Orthorhombic Sn2LaPt from first principles

Sn2LaPt was built from Mg2LaPd (Cmcm) by replacing Pd by Pt, then replacing Mg by Sn.

r2SCAN: meta-GGA DFT (our DFT code), gave the structure
HSE06: hybrid DFT (our DFT code), relaxed for itself
PBEsol: plane-wave DFT (our DFT code), relaxed for itself
PET-MAD-S 1.6: machine-learned potential, relaxed for itself

Computing times, on virtual CPUs of a shared AMD EPYC server
Method | k-points | One run
r2SCAN (our DFT code) | 9×9×4 | 94 s on 1 CPU
r2SCAN (VASP) | 9×9×4 | not given
PBEsol (our DFT code) | 9×9×4 | 48 s on 1 CPU
r2SCAN+SOC (our DFT code) | 9×9×4 | 75 s on 4 CPUs
HSE06 (our DFT code) | 7×7×3 | 51 s on 4 CPUs
PET-MAD-S 1.6 | n/a | under 1 s on 1 CPU
One run is the wall time to compute the 8-atom cell from scratch, at fixed geometry with those k-points, plus any analysis of its bands, orbitals and charges, which differs between methods.

The cell's proportions changed by 26% as it relaxed. HSE06 tends to make a metal's bands too wide and its moments too large, so a GGA is often nearer to measurement. The density of states is a broadened average over interpolated bands, and can be 20% or more from the value at the Fermi level itself.

The crystal is orthorhombic (Cmcm). Its primitive cell in POSCAR format:
Sn2LaPt
1.0
2.2523 -5.9177 0
2.2523 5.9177 0
0 0 7.3725
Sn Pt La
4 2 2
Direct
0.6445 0.3555 0.0408
0.3555 0.6445 0.9592
0.3555 0.6445 0.5408
0.6445 0.3555 0.4592
0.1836 0.8164 0.25
0.8164 0.1836 0.75
0.9222 0.0778 0.25
0.0778 0.9222 0.75

Property | Method and value
Formation energy (eV/atom) | r2SCAN gives −0.870, HSE06 gives −0.949, PBEsol gives −0.856, PET-MAD-S 1.6 gives −0.852
Volume per atom (Å³) | r2SCAN gives 24.57, HSE06 gives 24.38, PBEsol gives 23.68, PET-MAD-S 1.6 gives 24.36
Bulk modulus (GPa) | PBEsol gives 89, PET-MAD-S 1.6 gives 69
Density of states at E_F (states/eV per atom) | r2SCAN gives 0.37, HSE06 gives 0.15, PBEsol gives 0.41
Highest phonon at Γ (cm⁻¹) | PBEsol gives 173, PET-MAD-S 1.6 gives 156

It has no band gap in r2SCAN. It has none in HSE06 either.

At 0 K, HSE06 finds no imaginary vibration at the zone centre.